Relaxed structures: VFeSb

Biaxial strain was applied to VFeSb in the (001) plane. Positive strain is tensile. Indices refer to the conventional cell of the ordered crystal (F-43m). The atoms and the rest of the lattice relaxed, so that the only stress is the imposed one.

VFeSb (F-43m), -0.8% biaxial strain in the (001) plane, relaxed in PBEsol (Quantum ESPRESSO):
{"group": "I-4m2", "cell": {"a": 4.014, "c": 5.758}, "sites": [["Fe", "2d", 0, 0.5, 0.75], ["Sb", "2b", 0, 0, 0.5], ["V", "2a", 0, 0, 0]]}

VFeSb (F-43m), -1.6% biaxial strain in the (001) plane, relaxed in PBEsol (Quantum ESPRESSO):
{"group": "I-4m2", "cell": {"a": 3.982, "c": 5.794}, "sites": [["Fe", "2d", 0, 0.5, 0.75], ["Sb", "2b", 0, 0, 0.5], ["V", "2a", 0, 0, 0]]}

VFeSb (F-43m), -2.4% biaxial strain in the (001) plane, relaxed in PBEsol (Quantum ESPRESSO):
{"group": "I-4m2", "cell": {"a": 3.949, "c": 5.831}, "sites": [["Fe", "2d", 0, 0.5, 0.75], ["Sb", "2b", 0, 0, 0.5], ["V", "2a", 0, 0, 0]]}

VFeSb (F-43m), -2.4% biaxial strain in the (001) plane, other dimensions held, relaxed in PBEsol (Quantum ESPRESSO):
{"group": "I-4m2", "cell": {"a": 3.949, "c": 5.722}, "sites": [["Fe", "2d", 0, 0.5, 0.75], ["Sb", "2b", 0, 0, 0.5], ["V", "2a", 0, 0, 0]]}
